Relaxed structures: Y2O2Te

Biaxial strain was applied to Y2O2Te in the (110) plane. Positive strain is tensile. Indices refer to the conventional cell of the ordered crystal (I4/mmm). The atoms and the rest of the lattice relaxed, so that the only stress is the imposed one.

Y2O2Te (I4/mmm), relaxed in vdW-DF-cx (VASP):
{"group": "I4/mmm", "cell": {"a": 3.9, "c": 12.294}, "sites": [["O", "4d", 0, 0.5, 0.25], ["Te", "2a", 0, 0, 0], ["Y", "4e", 0, 0, 0.3381]]}

Y2O2Te (I4/mmm), relaxed in rSCAN (GPAW):
{"group": "I4/mmm", "cell": {"a": 3.913, "c": 12.439}, "sites": [["O", "4d", 0, 0.5, 0.25], ["Te", "2a", 0, 0, 0], ["Y", "4e", 0, 0, 0.3366]]}

Y2O2Te (I4/mmm), relaxed in optB88-vdW (CP2K):
{"group": "I4/mmm", "cell": {"a": 3.936, "c": 12.458}, "sites": [["O", "4d", 0, 0.5, 0.25], ["Te", "2a", 0, 0, 0], ["Y", "4e", 0, 0, 0.3373]]}

Y2O2Te (I4/mmm), -1% biaxial strain in the (110) plane, relaxed in r2SCAN (our DFT code):
{"group": "Fmmm", "cell": {"a": 5.493, "b": 5.578, "c": 12.341}, "sites": [["O", "8f", 0.25, 0.25, 0.25], ["Te", "4a", 0, 0, 0], ["Y", "8i", 0, 0, 0.3373]]}

Y2O2Te (I4/mmm), -1% biaxial strain in the (110) plane, relaxed in PBEsol (our DFT code):
{"group": "Fmmm", "cell": {"a": 5.445, "b": 5.529, "c": 12.182}, "sites": [["O", "8f", 0.25, 0.25, 0.25], ["Te", "4a", 0, 0, 0], ["Y", "8i", 0, 0, 0.3382]]}

Y2O2Te (I4/mmm), -1% biaxial strain in the (110) plane, relaxed in vdW-DF-cx (VASP):
{"group": "Fmmm", "cell": {"a": 5.46, "b": 5.545, "c": 12.171}, "sites": [["O", "8f", 0.25, 0.25, 0.25], ["Te", "4a", 0, 0, 0], ["Y", "8i", 0, 0, 0.3387]]}

Y2O2Te (I4/mmm), -1% biaxial strain in the (110) plane, relaxed in rSCAN (GPAW):
{"group": "Fmmm", "cell": {"a": 5.479, "b": 5.562, "c": 12.315}, "sites": [["O", "8f", 0.25, 0.25, 0.25], ["Te", "4a", 0, 0, 0], ["Y", "8i", 0, 0, 0.3372]]}

Y2O2Te (I4/mmm), -1% biaxial strain in the (110) plane, relaxed in optB88-vdW (CP2K):
{"group": "Fmmm", "cell": {"a": 5.511, "b": 5.597, "c": 12.334}, "sites": [["O", "8f", 0.25, 0.25, 0.25], ["Te", "4a", 0, 0, 0], ["Y", "8i", 0, 0, 0.3379]]}

Y2O2Te (I4/mmm), +1% biaxial strain in the (110) plane, relaxed in r2SCAN (our DFT code):
{"group": "Fmmm", "cell": {"a": 5.521, "b": 5.604, "c": 12.59}, "sites": [["O", "8f", 0.25, 0.25, 0.25], ["Te", "4a", 0, 0, 0], ["Y", "8i", 0, 0, 0.3361]]}

Y2O2Te (I4/mmm), +1% biaxial strain in the (110) plane, relaxed in PBEsol (our DFT code):
{"group": "Fmmm", "cell": {"a": 5.471, "b": 5.555, "c": 12.428}, "sites": [["O", "8f", 0.25, 0.25, 0.25], ["Te", "4a", 0, 0, 0], ["Y", "8i", 0, 0, 0.3369]]}

Y2O2Te (I4/mmm), +1% biaxial strain in the (110) plane, relaxed in vdW-DF-cx (VASP):
{"group": "Fmmm", "cell": {"a": 5.487, "b": 5.57, "c": 12.417}, "sites": [["O", "8f", 0.25, 0.25, 0.25], ["Te", "4a", 0, 0, 0], ["Y", "8i", 0, 0, 0.3374]]}

Y2O2Te (I4/mmm), +1% biaxial strain in the (110) plane, relaxed in rSCAN (GPAW):
{"group": "Fmmm", "cell": {"a": 5.506, "b": 5.589, "c": 12.564}, "sites": [["O", "8f", 0.25, 0.25, 0.25], ["Te", "4a", 0, 0, 0], ["Y", "8i", 0, 0, 0.3359]]}

Y2O2Te (I4/mmm), +1% biaxial strain in the (110) plane, relaxed in optB88-vdW (CP2K):
{"group": "Fmmm", "cell": {"a": 5.537, "b": 5.622, "c": 12.583}, "sites": [["O", "8f", 0.25, 0.25, 0.25], ["Te", "4a", 0, 0, 0], ["Y", "8i", 0, 0, 0.3367]]}

Y2O2Te (I4/mmm), +2% biaxial strain in the (110) plane, relaxed in r2SCAN (our DFT code):
{"group": "Fmmm", "cell": {"a": 5.494, "b": 5.66, "c": 12.715}, "sites": [["O", "8f", 0.25, 0.25, 0.25], ["Te", "4a", 0, 0, 0], ["Y", "8i", 0, 0, 0.3354]]}

Y2O2Te (I4/mmm), +2% biaxial strain in the (110) plane, relaxed in PBEsol (our DFT code):
{"group": "Fmmm", "cell": {"a": 5.444, "b": 5.61, "c": 12.551}, "sites": [["O", "8f", 0.25, 0.25, 0.25], ["Te", "4a", 0, 0, 0], ["Y", "8i", 0, 0, 0.3363]]}

Y2O2Te (I4/mmm), +2% biaxial strain in the (110) plane, relaxed in vdW-DF-cx (VASP):
{"group": "Fmmm", "cell": {"a": 5.459, "b": 5.625, "c": 12.54}, "sites": [["O", "8f", 0.25, 0.25, 0.25], ["Te", "4a", 0, 0, 0], ["Y", "8i", 0, 0, 0.3368]]}

Y2O2Te (I4/mmm), +2% biaxial strain in the (110) plane, relaxed in rSCAN (GPAW):
{"group": "Fmmm", "cell": {"a": 5.48, "b": 5.645, "c": 12.688}, "sites": [["O", "8f", 0.25, 0.25, 0.25], ["Te", "4a", 0, 0, 0], ["Y", "8i", 0, 0, 0.3353]]}

Y2O2Te (I4/mmm), +2% biaxial strain in the (110) plane, relaxed in optB88-vdW (CP2K):
{"group": "Fmmm", "cell": {"a": 5.509, "b": 5.678, "c": 12.708}, "sites": [["O", "8f", 0.25, 0.25, 0.25], ["Te", "4a", 0, 0, 0], ["Y", "8i", 0, 0, 0.3361]]}

Y2O2Te (I4/mmm), +2% biaxial strain in the (110) plane, other dimensions held, relaxed in r2SCAN (our DFT code):
{"group": "Fmmm", "cell": {"a": 5.549, "b": 5.66, "c": 12.715}, "sites": [["O", "8f", 0.25, 0.25, 0.25], ["Te", "4a", 0, 0, 0], ["Y", "8i", 0, 0, 0.3349]]}

Y2O2Te (I4/mmm), +2% biaxial strain in the (110) plane, other dimensions held, relaxed in PBEsol (our DFT code):
{"group": "Fmmm", "cell": {"a": 5.5, "b": 5.61, "c": 12.551}, "sites": [["O", "8f", 0.25, 0.25, 0.25], ["Te", "4a", 0, 0, 0], ["Y", "8i", 0, 0, 0.3357]]}

Y2O2Te (I4/mmm), +2% biaxial strain in the (110) plane, other dimensions held, relaxed in vdW-DF-cx (VASP):
{"group": "Fmmm", "cell": {"a": 5.515, "b": 5.625, "c": 12.54}, "sites": [["O", "8f", 0.25, 0.25, 0.25], ["Te", "4a", 0, 0, 0], ["Y", "8i", 0, 0, 0.3362]]}

Y2O2Te (I4/mmm), +2% biaxial strain in the (110) plane, other dimensions held, relaxed in rSCAN (GPAW):
{"group": "Fmmm", "cell": {"a": 5.534, "b": 5.645, "c": 12.688}, "sites": [["O", "8f", 0.25, 0.25, 0.25], ["Te", "4a", 0, 0, 0], ["Y", "8i", 0, 0, 0.3347]]}

Y2O2Te (I4/mmm), +2% biaxial strain in the (110) plane, other dimensions held, relaxed in optB88-vdW (CP2K):
{"group": "Fmmm", "cell": {"a": 5.566, "b": 5.678, "c": 12.708}, "sites": [["O", "8f", 0.25, 0.25, 0.25], ["Te", "4a", 0, 0, 0], ["Y", "8i", 0, 0, 0.3355]]}
